CdSnN2 (P3m1)

CdSnN2 was built from ZnSiN2 (P3m1; itself made from AlN by substitution) by replacing Si by Sn, then replacing Zn by Cd.

Method
Structure relaxed by PBE in the program VASP. Also run on that structure: LAK (VASP). Relaxed separately: the machine-learned potential SevenNet-l3i5.

Computing times, on virtual CPUs of a shared server
Method | k-points | Work | Runs | Total CPU time
PBE (VASP) | 12×12×6 | 4 cells of 4 atoms, relaxed | 19 | 13 min
LAK (VASP) | 12×12×6 | 4 cells of 4 atoms, fixed geometry | 5 | 44 min
SevenNet-l3i5 | n/a | 4 cells of 4 atoms, relaxed, some with phonons and elastic constants | 86 | 0.9 min
This crystal was computed as one of a series. A total includes any relaxation, mostly from another method's geometry, and further runs for band edges, spin states, other properties or references, whose cells and meshes can differ.

The Fermi velocity is from interpolated bands, which at times puts it 10 to 20% too low. The density of states is a broadened average over interpolated bands, and can be 20% or more from the value at the Fermi level itself.

Structure
Trigonal, P3m1 (No. 156), with a = 3.565 Å, c = 5.965 Å
N 1b (1/3, 2/3, 0.856), 1a (0, 0, 0.390)
Sn 1b (1/3, 2/3, 0.518)
Cd 1a (0, 0, 0.995)

Properties
Property | Method and value
Formation energy (eV/atom) | PBE gives 0.396, SevenNet-l3i5 gives 0.344
Volume per atom (Å³) | PBE gives 16.41, SevenNet-l3i5 gives 16.44
Bulk modulus (GPa) | SevenNet-l3i5 gives 110
Density of states at E_F (states/eV per atom) | PBE gives 0.19, LAK gives 0.12
Mean Fermi velocity (10⁵ m/s) | PBE gives 1.8

It has no band gap in PBE.

Stability
At 0 K, SevenNet-l3i5 finds no imaginary vibration in a supercell of 32 atoms. In PBE it is unstable against its elements.